Relaxed structures: K2Cu2GeS4

In K2Cu2GeS4, one K atom in 8 (site 2 of 2) was replaced by Ca or Cs. All runs used one cell of 36 atoms, in which the atoms and the lattice relaxed.

K2Cu2GeS4 (P2/c), relaxed in r2SCAN (VASP):
{"group": "P2/c", "cell": {"a": 7.077, "b": 5.339, "c": 11.107, "beta": 112.88}, "sites": [["Cu", "4g", 0.4982, 0.2478, 0.4722], ["Ge", "2f", 0.5, 0.2526, 0.75], ["K", "2a", 0, 0, 0], ["K", "2e", 0, 0.4743, 0.25], ["S", "4g", 0.2953, 0.0312, 0.8209], ["S", "4g", 0.2969, 0.4752, 0.5777]]}

K2Cu2GeS4 (P2/c), relaxed in PBEsol (GPAW):
{"group": "P2/c", "cell": {"a": 7.017, "b": 5.275, "c": 11.089, "beta": 113.09}, "sites": [["Cu", "4g", 0.4987, 0.2487, 0.4762], ["Ge", "2f", 0.5, 0.2519, 0.75], ["K", "2a", 0, 0, 0], ["K", "2e", 0, 0.4771, 0.25], ["S", "4g", 0.2923, 0.0275, 0.8213], ["S", "4g", 0.2935, 0.4777, 0.5758]]}

Ca substituting for K (site 2 of 2) in K2Cu2GeS4 (P2/c), 1 in 8, relaxed in r2SCAN (VASP):
36
Lattice="-7.0888 5.2921 0.071 -7.0883 -5.2915 0.0707 2.6328 0.0002 10.1559" pbc="T T T"
K -0.175 0.036 0.092
K -7.094 -0.079 0.159
Cu -3.69 -1.3 0.34
Cu -10.879 -1.337 0.358
S -5.548 2.552 0.386
S -5.358 -2.8 0.816
S -2.931 0.227 1.818
S -10.034 0.107 1.87
K -8.187 2.768 2.542
Ge -4.657 1.6 2.584
K -8.215 -2.523 2.698
Ge -11.746 1.315 2.653
S -6.367 -5.186 3.368
S -6.382 0.227 3.354
S -3.956 -2.8 4.349
Cu -5.625 -1.304 4.831
S -3.769 2.552 4.783
Cu -5.523 3.958 4.89
K -2.221 -0.08 5.01
K -9.14 0.036 5.077
Cu -5.726 1.328 5.401
Cu -5.737 -4.087 5.492
S -7.5 2.776 5.892
S -7.406 -2.578 5.957
S -5.066 -0.111 7.061
S -5.073 5.069 7.166
Ge 0.138 -1.334 7.615
K -3.341 -2.782 7.662
Ge -6.822 -1.335 7.71
Ca -3.345 2.667 7.663
S -8.701 -0.226 8.229
S -1.618 -0.111 8.267
S -6.365 2.715 9.439
S -6.271 -2.516 9.504
Cu -8.034 1.202 9.898
Cu -0.956 1.328 9.927

Ca substituting for K (site 2 of 2) in K2Cu2GeS4 (P2/c), 1 in 8, relaxed in PBEsol (GPAW):
36
Lattice="-7.0355 5.2367 0.1052 -7.0341 -5.2347 0.1054 2.5627 -0.0005 10.072" pbc="T T T"
K -0.169 0.03 0.091
K -7.037 -0.074 0.196
Cu -10.78 -1.32 0.344
Cu -3.658 -1.292 0.289
S -5.518 2.534 0.427
S -5.332 -2.758 0.808
S -2.897 0.195 1.82
S -9.948 0.091 1.904
Ge -4.635 1.576 2.591
K -8.146 2.726 2.568
K -8.158 -2.51 2.715
Ge -11.669 1.299 2.694
S 0.68 0.089 3.276
S -6.373 0.195 3.359
S -3.935 -2.756 4.369
S -3.752 2.533 4.756
Cu -5.613 -1.294 4.89
Cu -5.525 3.915 4.94
K -2.231 -0.075 4.983
K -9.1 0.031 5.088
Cu -5.718 -4.014 5.445
Cu -5.708 1.318 5.358
S -7.415 -2.567 5.947
S -7.485 2.734 5.857
S -5.036 -0.094 7.031
S -5.042 5.033 7.13
K -3.353 -2.74 7.625
Ge 0.104 -1.311 7.556
Ca -3.36 2.635 7.625
Ge -6.811 -1.311 7.696
S -8.701 -0.204 8.227
S -1.671 -0.094 8.221
S -6.324 2.667 9.407
S -6.258 -2.502 9.499
Cu -8.024 1.218 9.907
Cu -0.999 1.317 9.896

Cs substituting for K (site 2 of 2) in K2Cu2GeS4 (P2/c), 1 in 8, relaxed in r2SCAN (VASP):
36
Lattice="-7.1634 5.3789 -0.0054 -7.1634 -5.3789 -0.0054 2.7759 0 10.2443" pbc="T T T"
K -7.153 -5.364 -0.001
K -7.172 -0.007 0.001
Cu -3.703 -1.359 0.319
Cu -10.857 -1.341 0.276
S -5.38 -2.831 0.802
S -5.359 2.556 0.803
S -10.081 0.167 1.826
S -2.92 0.171 1.84
Ge -4.679 -4.027 2.557
K -8.271 -2.558 2.552
Ge -4.679 1.362 2.557
K -8.25 2.82 2.556
S -6.439 -5.212 3.283
S -6.437 0.171 3.274
S -3.977 -2.831 4.312
S -3.998 2.556 4.311
Cu -5.655 -1.359 4.795
Cu -5.664 4.038 4.833
K -9.368 0.015 5.11
K -2.185 -0.007 5.113
Cu -5.936 -4.033 5.364
Cu -5.929 1.298 5.384
S -7.552 -2.51 5.854
S -7.536 2.826 5.921
S -5.111 -0.215 6.919
S -5.166 5.276 6.943
K -3.291 -2.83 7.679
Ge -6.877 -1.354 7.657
Cs -3.291 2.535 7.679
Ge -6.868 4.025 7.696
S -1.47 -0.215 8.439
S -8.579 -0.103 8.41
S -6.209 -2.553 9.432
S -6.193 2.869 9.499
Cu -7.809 1.346 9.989
Cu -0.652 1.298 9.974

Cs substituting for K (site 2 of 2) in K2Cu2GeS4 (P2/c), 1 in 8, relaxed in PBEsol (GPAW):
36
Lattice="-7.0972 5.3118 0.0157 -7.0972 -5.3118 0.0157 2.72 0 10.2053" pbc="T T T"
K -7.091 -5.293 0.018
K -7.11 -0.009 0.019
Cu -10.744 -1.322 0.266
Cu -3.648 -1.337 0.292
S -5.337 -2.786 0.796
S -5.322 2.533 0.792
S -2.87 0.15 1.847
S -9.966 0.138 1.854
K -8.199 -2.542 2.57
Ge -11.74 1.322 2.579
Ge -4.643 1.338 2.563
K -8.184 2.769 2.572
S 0.68 0.138 3.273
S -6.416 0.15 3.28
S -3.948 -2.786 4.331
S -3.963 2.533 4.334
Cu -5.638 -1.337 4.834
Cu -5.639 3.99 4.876
K -9.292 0.019 5.124
K -2.176 -0.009 5.107
Cu -5.875 -3.97 5.321
Cu -5.848 1.303 5.345
S -7.526 -2.495 5.842
S -7.501 2.772 5.911
S -5.061 -0.198 6.901
S -12.215 -0.084 6.941
K -3.283 -2.784 7.666
Ge -6.837 -1.338 7.653
Cs -3.283 2.519 7.666
Ge -6.826 3.974 7.694
S -1.504 -0.198 8.43
S -8.545 -0.084 8.422
S -6.162 -2.539 9.436
S -6.137 2.817 9.505
Cu -7.788 1.342 10.027
Cu -0.718 1.303 9.987
